Relaxed structures: ZrNbF6

One point defect at a time was put into ZrNbF6: Nb vacancy; Zr-on-Nb antisite; Zr vacancy. The perfect cell has 32 atoms. Its lattice was held, and the atoms relaxed.

A neutral Nb vacancy in ZrNbF6 (Fm-3m), 32-atom cell, relaxed in r2SCAN (VASP):
{"group": "Pm-3m", "cell": {"a": 8.313}, "sites": [["F", "6e", 0, 0, 0.2469], ["F", "6f", 0.2314, 0.5, 0.5], ["F", "12h", 0, 0.2464, 0.5], ["Nb", "3d", 0, 0, 0.5], ["Zr", "1a", 0, 0, 0], ["Zr", "3c", 0, 0.5, 0.5]]}

A neutral Nb vacancy in ZrNbF6 (Fm-3m), 32-atom cell, relaxed in PBE (VASP):
{"group": "Pm-3m", "cell": {"a": 8.36}, "sites": [["F", "6e", 0, 0, 0.2488], ["F", "6f", 0.231, 0.5, 0.5], ["F", "12h", 0, 0.2465, 0.5], ["Nb", "3d", 0, 0, 0.5], ["Zr", "1a", 0, 0, 0], ["Zr", "3c", 0, 0.5, 0.5]]}

A neutral Zr-on-Nb antisite in ZrNbF6 (Fm-3m), 32-atom cell, relaxed in r2SCAN (VASP):
{"group": "Pm-3m", "cell": {"a": 8.313}, "sites": [["F", "6e", 0, 0, 0.249], ["F", "6f", 0.2512, 0.5, 0.5], ["F", "12h", 0, 0.2523, 0.5], ["Nb", "3d", 0, 0, 0.5], ["Zr", "1a", 0, 0, 0], ["Zr", "1b", 0.5, 0.5, 0.5], ["Zr", "3c", 0, 0.5, 0.5]]}

A neutral Zr vacancy in ZrNbF6 (Fm-3m), 32-atom cell, relaxed in r2SCAN (VASP):
{"group": "Pm-3m", "cell": {"a": 8.313}, "sites": [["F", "6e", 0, 0, 0.2752], ["F", "6f", 0.2488, 0.5, 0.5], ["F", "12h", 0, 0.2552, 0.5], ["Nb", "1b", 0.5, 0.5, 0.5], ["Nb", "3d", 0, 0, 0.5], ["Zr", "3c", 0, 0.5, 0.5]]}

A neutral Zr vacancy in ZrNbF6 (Fm-3m), 32-atom cell, relaxed in PBE (VASP):
{"group": "Pm-3m", "cell": {"a": 8.36}, "sites": [["F", "6e", 0, 0, 0.2756], ["F", "6f", 0.2494, 0.5, 0.5], ["F", "12h", 0, 0.2544, 0.5], ["Nb", "1b", 0.5, 0.5, 0.5], ["Nb", "3d", 0, 0, 0.5], ["Zr", "3c", 0, 0.5, 0.5]]}
